Relaxed structures: Ag2NiSn

Films of Ag2NiSn with (100) faces were cut to different thicknesses. Each has the bulk's composition, and bare surfaces. Indices refer to the conventional cell of the ordered crystal (P4/nmm). On the tetragonal axes of the simpler crystal in which Ag and Sn aren't told apart, (100) is of the type {110}. The in-plane lattice was held at the bulk's, and all atoms relaxed.

Ag2NiSn (P4/nmm), relaxed in PBEsol (VASP):
{"group": "P4/nmm", "origin": 2, "cell": {"a": 4.216, "c": 7.257}, "sites": [["Ag", "2b", 0.25, 0.75, 0.5], ["Ag", "2c", 0.25, 0.25, 0.7691], ["Ni", "2a", 0.25, 0.75, 0], ["Sn", "2c", 0.25, 0.25, 0.2098]]}

The (100) surface of Ag2NiSn (P4/nmm), 4.2 Å film, relaxed in PBEsol (VASP):
8
Lattice="4.2169 0 0 0 7.2545 0 0 0 15.0919" pbc="T T F"
Ag 3.163 1.72 6.343
Sn 3.163 5.666 6.45
Ag 1.054 3.692 6.566
Ni 1.054 7.143 6.781
Ni 3.163 0.112 8.311
Ag 3.163 3.563 8.526
Sn 1.054 1.589 8.642
Ag 1.054 5.535 8.749

The (100) surface of Ag2NiSn (P4/nmm), 6.3 Å film, relaxed in PBEsol (VASP):
12
Lattice="4.2169 0 0 0 7.2545 0 0 0 17.1837" pbc="T T F"
Sn 3.163 5.769 6.345
Ag 3.163 1.656 6.522
Ag 1.054 3.666 6.517
Ni 1.054 7.203 6.686
Sn 1.054 1.592 8.592
Ag 3.163 3.696 8.592
Ag 1.054 5.515 8.592
Ni 3.163 7.176 8.592
Ni 1.054 7.203 10.497
Ag 3.163 1.656 10.662
Ag 1.054 3.666 10.667
Sn 3.163 5.769 10.839

The (100) surface of Ag2NiSn (P4/nmm), 8.4 Å film, relaxed in PBEsol (VASP):
16
Lattice="4.2169 0 0 0 7.2545 0 0 0 19.2756" pbc="T T F"
Sn 3.163 5.734 6.268
Ag 3.163 1.607 6.492
Ag 1.054 3.792 6.545
Ni 1.054 6.996 6.756
Sn 1.054 1.54 8.505
Ag 3.163 3.725 8.465
Ni 3.163 7.105 8.521
Ag 1.054 5.524 8.85
Ag 3.163 1.73 10.425
Ni 1.054 0.149 10.755
Ag 1.054 3.53 10.81
Sn 3.163 5.714 10.771
Ni 3.163 0.258 12.519
Ag 3.163 3.463 12.73
Ag 1.054 5.648 12.784
Sn 1.054 1.52 13.007
